Tetragonal Y3LuCo4C4 from first principles

Y3LuCo4C4 was built from YCoC (P42/mmc) by replacing 25% of the Y by Lu in an ordered pattern.

How was it computed?
The geometry is from r2SCAN (500 eV cutoff) under symmetry constraints. Values from the hybrid HSE06 and PBEsol follow a separate relaxation.

Computing times, on virtual CPUs of a shared AMD EPYC server
Method | k-points | One run
r2SCAN | 7×7×7 | 4.7 min on 1 CPU
PBEsol | 7×7×7 | 2.7 min on 1 CPU
HSE06 | 7×7×7 | 2.2 min on 16 CPUs
PBEsol+DMFT (w2dynamics) | 8×8×8 | not given
One run is the wall time to compute the 12-atom cell from scratch, at fixed geometry with those k-points, plus any analysis of its bands, orbitals and charges, which differs between methods. DMFT's k-points and times are for primitive cells, which can have fewer atoms, and one run covers its bands and all the iterations of its loop.

r2SCAN tends to overstate a metal's moments. The formation energy's elemental references include diamond-cubic C. HSE06 tends to make a metal's bands too wide and its moments too large, so a GGA is often nearer to measurement. The spins were started parallel, and another order may lie lower.

Where are the atoms?
The crystal is tetragonal (I-42m). Its primitive cell in fractional coordinates:
a, b, c = 5.118, 5.118, 7.736 Å; α, β, γ = 109.32°, 109.32°, 90°
C 0.2489 0.7553 0.0042
C 0.7553 0.2489 0.0042
C 0.0011 0.0011 0.4958
C 0.4947 0.4947 0.4958
Co 0.0028 0.5028 0.0057
Co 0.5028 0.0028 0.0057
Co 0.2472 0.7472 0.4943
Co 0.7472 0.2472 0.4943
Lu 0.125 0.125 0.25
Y 0.625 0.625 0.25
Y 0.3752 0.3752 0.7505
Y 0.8748 0.8748 0.7495

What does the calculation predict?
Property | Method and value
Formation energy (eV/atom) | r2SCAN gives −0.410, PBEsol gives −0.364
Spin moment per atom (μB) | r2SCAN gives 0.35, HSE06 gives 0.65, PBEsol gives 0.11
Volume per atom (Å³) | r2SCAN gives 14.93, PBEsol gives 14.39
Bulk modulus (GPa) | PBEsol gives 152

It has no band gap in r2SCAN, and the states at the Fermi level are mainly Co d. It has none in HSE06 either. Dynamical mean-field theory (PBEsol+DMFT in w2dynamics; U = 7.3 eV and J = 0.88 eV on Co d; no 4f states) describes the paramagnet at 600 K. Such results depend on U and J. The paramagnet is a Fermi liquid. It has a mass enhancement of 2.2 and no large unscreened d moment.

What is known of its stability?
At 0 K, r2SCAN finds no imaginary vibration at the zone centre, though the machine-learned potential MACE-MPA-0 finds it unstable, with imaginary vibration in a supercell of 48 atoms (down to 49i cm⁻¹).